Relaxed structures: W2Mo

Films of W2Mo were cut with (100) or (110) faces. Each has the bulk's composition, and bare surfaces. Indices refer to the conventional cell of the ordered crystal (C2/m). On the cubic axes of the simpler crystal in which Mo and W aren't told apart, (100) is of the type {100} and (110) is of the type {310}. The in-plane lattice was held at the bulk's, and all atoms relaxed.

The (110) surface of W2Mo (C2/m), 9.0 Å film, relaxed in PBE (GPAW):
18
Lattice="6.345 0 0 -1.5835 5.0245 0 0 0 21.031" pbc="T T F"
W 0.005 4.057 6.706
Mo 3.176 4.115 6.668
W 3.176 0.947 7.504
W -0.004 0.952 7.498
Mo 1.588 2.994 8.488
W 4.753 2.995 8.494
W 0.006 5.018 9.519
Mo 3.17 5.02 9.523
W 0 2.005 10.515
W 3.172 2.005 10.515
Mo 1.591 4.014 11.508
W 4.755 4.016 11.512
W 1.592 1.015 12.537
Mo 4.757 1.016 12.543
W 0.004 3.057 13.533
W 3.169 3.063 13.527
W 4.756 4.977 14.325
Mo 1.585 4.919 14.363
